Relaxed structures: TaCrGe

The outermost plane of Ta on both faces of a (10-10) film of TaCrGe was replaced by Zr, Nb or W. The film has 18 atoms in its cell. They relaxed, at the in-plane lattice that an earlier step gave it.

A (10-10) film of TaCrGe, about 12 Å thick (on the ordered crystal's own axes), spin-polarized, relaxed in PBEsol:
18
Lattice="6.6937 0 0 0 3.3015 0 0 0 23.455" pbc="T T F"
Ge 0.135 1.651 6.641
Ta 4.746 0 6.758
Cr 2.54 1.651 7.294
Cr 5.062 1.651 8.732
Ta 0.61 0 8.781
Ge 3.281 0 8.886
Cr 2.454 1.651 10.361
Ge 6.649 1.651 10.707
Ta 4.645 0 11.2
Ta 1.298 0 12.255
Ge 3.302 1.651 12.748
Cr 5.801 1.651 13.094
Ge 6.628 0 14.569
Ta 3.957 0 14.674
Cr 1.715 1.651 14.723
Cr 5.887 1.651 16.161
Ta 1.4 0 16.697
Ge 3.482 1.651 16.814

A (10-10) film of TaCrGe, about 12 Å thick (on the ordered crystal's own axes), with Zr for the outermost Ta, spin-polarized, relaxed in PBEsol:
18
Lattice="6.6937 0 0 0 3.3015 0 0 0 23.1706" pbc="T T F"
Zr 4.629 0 6.375
Ge 0.106 1.651 6.572
Cr 2.467 1.651 7.205
Cr 5.097 1.651 8.636
Ta 0.62 0 8.684
Ge 3.336 0 8.711
Cr 2.481 1.651 10.193
Ge 0.001 1.651 10.615
Ta 4.691 0 11.009
Ta 1.344 0 12.161
Ge 3.348 1.651 12.555
Cr 5.828 1.651 12.977
Ta 3.966 0 14.486
Ge 6.683 0 14.459
Cr 1.75 1.651 14.534
Cr 5.814 1.651 15.966
Ge 3.453 1.651 16.599
Zr 1.282 0 16.796

A (10-10) film of TaCrGe, about 12 Å thick (on the ordered crystal's own axes), with Nb for the outermost Ta, spin-polarized, relaxed in PBEsol:
18
Lattice="6.6937 0 0 0 3.3015 0 0 0 23.1706" pbc="T T F"
Ge 0.133 1.651 6.492
Nb 4.763 0 6.608
Cr 2.511 1.651 7.181
Ta 0.619 0 8.628
Cr 5.068 1.651 8.565
Ge 3.298 0 8.746
Cr 2.454 1.651 10.221
Ge 6.638 1.651 10.551
Ta 4.637 0 11.076
Ta 1.29 0 12.095
Ge 3.291 1.651 12.619
Cr 5.801 1.651 12.949
Ge 6.645 0 14.425
Ta 3.966 0 14.542
Cr 1.721 1.651 14.605
Cr 5.858 1.651 15.99
Nb 1.416 0 16.563
Ge 3.48 1.651 16.678

A (10-10) film of TaCrGe, about 12 Å thick (on the ordered crystal's own axes), with W for the outermost Ta, spin-polarized, relaxed in PBEsol:
18
Lattice="6.6937 0 0 0 3.3015 0 0 0 23.1706" pbc="T T F"
Ge 0.15 1.651 6.451
W 4.826 0 6.755
Cr 2.572 1.651 7.121
Ta 0.611 0 8.607
Cr 5.051 1.651 8.569
Ge 3.255 0 8.749
Cr 2.437 1.651 10.223
Ge 6.613 1.651 10.533
Ta 4.608 0 11.092
Ta 1.261 0 12.079
Ge 3.266 1.651 12.638
Cr 5.784 1.651 12.948
Ge 6.602 0 14.422
Ta 3.958 0 14.564
Cr 1.704 1.651 14.602
Cr 5.919 1.651 16.05
W 1.479 0 16.415
Ge 3.497 1.651 16.72

A (10-10) film of TaCrGe, about 12 Å thick (on the ordered crystal's own axes), with W for the outermost Ta, spin-polarized, relaxed in r2SCAN (doubtful):
18
Lattice="6.6937 0 0 0 3.3015 0 0 0 23.1706" pbc="T T F"
Ge 0.155 1.651 6.442
W 4.869 0 6.692
Cr 2.616 1.651 6.915
Ta 0.571 0 8.633
Cr 5.044 1.651 8.552
Ge 3.227 0 8.665
Cr 2.441 1.651 10.198
Ge 6.609 1.651 10.553
Ta 4.589 0 11.05
Ta 1.243 0 12.121
Ge 3.262 1.651 12.618
Cr 5.787 1.651 12.973
Ta 3.918 0 14.538
Ge 6.574 0 14.506
Cr 1.698 1.651 14.618
Cr 5.963 1.651 16.256
W 1.522 0 16.479
Ge 3.502 1.651 16.729
